Sc2Hf2BiAs (Imma)

This crystal was modelled from ScHfSb (P4/nmm) by replacing Sb by Bi, then replacing 50% of the Bi by As in an ordered pattern.

Structure relaxed by r2SCAN in the program VASP. Also run on that structure: the hybrid HSE06 (VASP). Relaxed separately: PBEsol (VASP) and the machine-learned potential PET-OMAD-S.

Computing times, on virtual CPUs of a shared Intel Xeon server
Method | k-points | One run
r2SCAN (VASP) | 5×5×5 | not given
r2SCAN (GPAW) | 5×5×5 | 49 min on 8 CPUs
PBEsol (VASP) | 5×5×5 | not given
HSE06 (VASP) | 6×6×6 | not given
PET-OMAD-S | n/a | under 1 s on 1 CPU
One run is the wall time to compute the 12-atom cell from scratch, at fixed geometry with those k-points, plus any analysis of its bands, orbitals and charges, which differs between methods. HSE06 (VASP) takes its exact exchange from every second k-point along each axis.

HSE06 tends to make a metal's bands too wide and its moments too large, so a GGA is often nearer to measurement. The density of states is a broadened average over interpolated bands, and can be 20% or more from the value at the Fermi level itself.

data_Sc2Hf2BiAs
_symmetry_space_group_name_H-M 'Imma'
_symmetry_Int_Tables_number 74
_cell_length_a 5.834
_cell_length_b 5.863
_cell_length_c 15.413
_cell_angle_alpha 90
_cell_angle_beta 90
_cell_angle_gamma 90
loop_
_atom_site_label
_atom_site_fract_x
_atom_site_fract_y
_atom_site_fract_z
Sc1 0 0.25 0.5703
Sc2 0 0.25 0.083
As1 0 0.25 0.3847
Bi1 0 0.75 0.1059
Hf1 0.25 0.0043 0.25

Property | r2SCAN | HSE06 | PBEsol | PET-OMAD-S
Formation energy (eV/atom) | −0.681 | n/a | −0.641 | −0.663
Volume per atom (Å³) | 21.96 | n/a | 21.34 | 21.44
Bulk modulus (GPa) | n/a | n/a | n/a | 91
Density of states within 0.4 eV of E_F (states/eV per atom) | 0.74 | 0.56 | 0.80 | n/a

It has no band gap in r2SCAN, and the states at the Fermi level are mainly Sc d and Hf d. It has none in HSE06 either.

At 0 K, PET-OMAD-S finds no imaginary vibration in a supercell of 48 atoms. Its r2SCAN energy of mixing from ScHfBi and ScHfAs in the P4/nmm structure is +50 meV/atom.